Relaxed structures: Ti2Ta2Nb2C3

Biaxial strain was applied to Ti2Ta2Nb2C3 in the (001) plane. Positive strain is tensile. Indices refer to the conventional cell of the ordered crystal (C2/m). The atoms and the rest of the lattice relaxed, so that the only stress is the imposed one.

Ti2Ta2Nb2C3 (C2/m), relaxed in rev-vdW-DF2 (CP2K):
{"group": "C2/m", "cell": {"a": 10.846, "b": 3.134, "c": 7.559, "beta": 106.56}, "sites": [["C", "2a", 0, 0, 0], ["C", "4i", 0.1674, 0.5, 0.3337], ["Nb", "4i", 0.0182, 0, 0.2889], ["Ta", "4i", 0.188, 0.5, 0.6269], ["Ti", "4i", 0.1434, 0.5, 0.0427]]}

Ti2Ta2Nb2C3 (C2/m), -0.75% biaxial strain in the (001) plane, relaxed in r2SCAN (VASP):
{"group": "C2/m", "cell": {"a": 10.821, "b": 3.107, "c": 7.576, "beta": 106.34}, "sites": [["C", "2a", 0, 0, 0], ["C", "4i", 0.1668, 0.5, 0.3333], ["Nb", "4i", 0.0185, 0, 0.288], ["Ta", "4i", 0.1873, 0.5, 0.6266], ["Ti", "4i", 0.1437, 0.5, 0.0429]]}

Ti2Ta2Nb2C3 (C2/m), -0.75% biaxial strain in the (001) plane, relaxed in PBEsol (VASP):
{"group": "C2/m", "cell": {"a": 10.623, "b": 3.095, "c": 7.62, "beta": 107.19}, "sites": [["C", "2a", 0, 0, 0], ["C", "4i", 0.1668, 0.5, 0.332], ["Nb", "4i", 0.0172, 0, 0.2836], ["Ta", "4i", 0.1848, 0.5, 0.6216], ["Ti", "4i", 0.1453, 0.5, 0.0466]]}

Ti2Ta2Nb2C3 (C2/m), -0.75% biaxial strain in the (001) plane, relaxed in rev-vdW-DF2 (CP2K):
{"group": "C2/m", "cell": {"a": 10.771, "b": 3.11, "c": 7.619, "beta": 106.81}, "sites": [["C", "2a", 0, 0, 0], ["C", "4i", 0.1676, 0.5, 0.3334], ["Nb", "4i", 0.0173, 0, 0.2863], ["Ta", "4i", 0.1864, 0.5, 0.6242], ["Ti", "4i", 0.1449, 0.5, 0.0448]]}

Ti2Ta2Nb2C3 (C2/m), +0.75% biaxial strain in the (001) plane, relaxed in r2SCAN (VASP):
{"group": "C2/m", "cell": {"a": 10.987, "b": 3.154, "c": 7.464, "beta": 105.82}, "sites": [["C", "2a", 0, 0, 0], ["C", "4i", 0.1665, 0.5, 0.3342], ["Nb", "4i", 0.02, 0, 0.293], ["Ta", "4i", 0.1908, 0.5, 0.6316], ["Ti", "4i", 0.141, 0.5, 0.0391]]}

Ti2Ta2Nb2C3 (C2/m), +0.75% biaxial strain in the (001) plane, relaxed in PBEsol (VASP):
{"group": "C2/m", "cell": {"a": 10.784, "b": 3.142, "c": 7.507, "beta": 106.81}, "sites": [["C", "2a", 0, 0, 0], ["C", "4i", 0.1665, 0.5, 0.3326], ["Nb", "4i", 0.0192, 0, 0.2884], ["Ta", "4i", 0.1878, 0.5, 0.6267], ["Ti", "4i", 0.1426, 0.5, 0.0426]]}

Ti2Ta2Nb2C3 (C2/m), +0.75% biaxial strain in the (001) plane, relaxed in rev-vdW-DF2 (CP2K):
{"group": "C2/m", "cell": {"a": 10.935, "b": 3.157, "c": 7.494, "beta": 106.26}, "sites": [["C", "2a", 0, 0, 0], ["C", "4i", 0.1672, 0.5, 0.3342], ["Nb", "4i", 0.0191, 0, 0.2918], ["Ta", "4i", 0.1899, 0.5, 0.6299], ["Ti", "4i", 0.1419, 0.5, 0.0404]]}

Ti2Ta2Nb2C3 (C2/m), +1.5% biaxial strain in the (001) plane, relaxed in r2SCAN (VASP):
{"group": "C2/m", "cell": {"a": 11.069, "b": 3.177, "c": 7.416, "beta": 105.61}, "sites": [["C", "2a", 0, 0, 0], ["C", "4i", 0.1664, 0.5, 0.3345], ["Nb", "4i", 0.0208, 0, 0.2951], ["Ta", "4i", 0.1923, 0.5, 0.6336], ["Ti", "4i", 0.1397, 0.5, 0.0375]]}

Ti2Ta2Nb2C3 (C2/m), +1.5% biaxial strain in the (001) plane, relaxed in PBEsol (VASP):
{"group": "C2/m", "cell": {"a": 10.863, "b": 3.166, "c": 7.456, "beta": 106.62}, "sites": [["C", "2a", 0, 0, 0], ["C", "4i", 0.1664, 0.5, 0.333], ["Nb", "4i", 0.0201, 0, 0.2908], ["Ta", "4i", 0.1893, 0.5, 0.629], ["Ti", "4i", 0.1413, 0.5, 0.0408]]}

Ti2Ta2Nb2C3 (C2/m), +1.5% biaxial strain in the (001) plane, relaxed in rev-vdW-DF2 (CP2K):
{"group": "C2/m", "cell": {"a": 11.016, "b": 3.181, "c": 7.438, "beta": 105.99}, "sites": [["C", "2a", 0, 0, 0], ["C", "4i", 0.167, 0.5, 0.3346], ["Nb", "4i", 0.0199, 0, 0.2943], ["Ta", "4i", 0.1917, 0.5, 0.6324], ["Ti", "4i", 0.1405, 0.5, 0.0385]]}

Ti2Ta2Nb2C3 (C2/m), +1.5% biaxial strain in the (001) plane, other dimensions held, relaxed in r2SCAN (VASP):
{"group": "C2/m", "cell": {"a": 11.068, "b": 3.177, "c": 7.527, "beta": 106.32}, "sites": [["C", "2a", 0, 0, 0], ["C", "4i", 0.1665, 0.5, 0.3345], ["Nb", "4i", 0.02, 0, 0.292], ["Ta", "4i", 0.1909, 0.5, 0.6302], ["Ti", "4i", 0.1405, 0.5, 0.0407]]}

Ti2Ta2Nb2C3 (C2/m), +1.5% biaxial strain in the (001) plane, other dimensions held, relaxed in PBEsol (VASP):
{"group": "C2/m", "cell": {"a": 10.864, "b": 3.166, "c": 7.571, "beta": 107.23}, "sites": [["C", "2a", 0, 0, 0], ["C", "4i", 0.1665, 0.5, 0.3329], ["Nb", "4i", 0.0193, 0, 0.2876], ["Ta", "4i", 0.188, 0.5, 0.6254], ["Ti", "4i", 0.142, 0.5, 0.0441]]}

Ti2Ta2Nb2C3 (C2/m), +1.5% biaxial strain in the (001) plane, other dimensions held, relaxed in rev-vdW-DF2 (CP2K):
{"group": "C2/m", "cell": {"a": 11.016, "b": 3.181, "c": 7.563, "beta": 106.76}, "sites": [["C", "2a", 0, 0, 0], ["C", "4i", 0.1672, 0.5, 0.3344], ["Nb", "4i", 0.0191, 0, 0.2907], ["Ta", "4i", 0.19, 0.5, 0.6283], ["Ti", "4i", 0.1414, 0.5, 0.0422]]}
